NbSi3C3Sn (P3m1)

NbSi3C3Sn was built from GeSi3C3Sn (P3m1; itself made from SiC by substitution) by replacing Ge by Nb.

We optimised the atoms and lattice with plane-wave rev-vdW-DF2 in VASP, keeping the symmetry.

Computing times, on virtual CPUs of a shared server
Method | k-points | One run
rev-vdW-DF2 (VASP) | 13×13×3 | 3 min on 1 CPU
One run is the wall time to compute the 8-atom cell from scratch, at fixed geometry with those k-points, plus any analysis of its bands, orbitals and charges, which differs between methods.

A machine-learned potential finds that this structure, once disturbed, distorts and gains at least 144 meV per atom. The density of states is a broadened average over interpolated bands, and can be 20% or more from the value at the Fermi level itself. The formation energy's elemental references include diamond-cubic C.

The crystal is trigonal, P3m1 (No. 156), with a = 3.091 Å, c = 12.973 Å. Its sites are C 1c (2/3, 1/3, 0.7496), 1a (0, 0, 0.5548), 1a (0, 0, 0.9425); Si 1c (2/3, 1/3, 0.8949), 1b (1/3, 2/3, 0.5026), 1a (0, 0, 0.6994); Nb 1b (1/3, 2/3, 0.2954); Sn 1a (0, 0, 0.1128).

Formation energy (eV/atom): rev-vdW-DF2 gives 0.075
Volume per atom (Å³): rev-vdW-DF2 gives 13.42
Density of states at E_F (states/eV per atom): rev-vdW-DF2 gives 0.46

It has no band gap in rev-vdW-DF2, and the states at the Fermi level are mainly Nb d.

In rev-vdW-DF2 it is unstable against its elements.